Computed properties of NbTi5C4Si2 (P3m1)

This crystal was modelled from TaTi5C4Si2 (P3m1; itself made from Ti3C2Si by substitution) by replacing Ta by Nb.

How was it computed?
VASP relaxed the cell in r2SCAN, with PBE PAW potentials (C, Si, Ti_sv, Nb_sv), a 520 eV cutoff, Gaussian smearing of 0.1 eV. A copy was also relaxed with PBEsol (Quantum ESPRESSO), the machine-learned potential MACE-MPA-0 and LAK (VASP).

Computing times, on virtual CPUs of a shared server
Method | k-points | One run
r2SCAN (VASP) | 12×12×2 | not given
r2SCAN (GPAW) | 12×12×2 | 3.5 min on 8 CPUs
PBEsol (Quantum ESPRESSO) | 12×12×2 | not given
LAK (VASP) | 12×12×2 | not given
MACE-MPA-0 | n/a | under 1 s on 1 CPU
One run is the wall time to compute the 12-atom cell from scratch, at fixed geometry with those k-points, plus any analysis of its bands, orbitals and charges, which differs between methods.

The density of states is a broadened average over interpolated bands, and can be 20% or more from the value at the Fermi level itself. The formation energy's elemental references include diamond-cubic C.

Where are the atoms?
The crystal is trigonal (P3m1). Its primitive cell in fractional coordinates:
a, b, c = 3.078, 3.078, 17.791 Å; α, β, γ = 90°, 90°, 120°
C 0.3333 0.6667 0.4269
C 0.6667 0.3333 0.9319
C 0.3333 0.6667 0.0751
C 0.6667 0.3333 0.5707
Si 0 0 0.7462
Si 0 0 0.2509
Ti 0.6667 0.3333 0.3645
Ti 0.3333 0.6667 0.6337
Ti 0.6667 0.3333 0.1376
Ti 0 0 0.4992
Ti 0 0 0.0016
Nb 0.3333 0.6667 0.8618

What does the calculation predict?
Formation energy (eV/atom): r2SCAN gives −0.921, PBEsol gives −0.887, MACE-MPA-0 gives −0.831, LAK gives −0.831
Volume per atom (Å³): r2SCAN gives 12.16, PBEsol gives 11.88, MACE-MPA-0 gives 12.16, LAK gives 12.37
Bulk modulus (GPa): MACE-MPA-0 gives 197
Density of states within 0.4 eV of E_F (states/eV per atom): r2SCAN gives 0.30, PBEsol gives 0.30, LAK gives 0.30

It has no band gap in r2SCAN, and the states at the Fermi level are mainly Ti d.

What is known of its stability?
At 0 K, MACE-MPA-0 finds it unstable, with imaginary vibration in a supercell of 48 atoms (down to 104i cm⁻¹).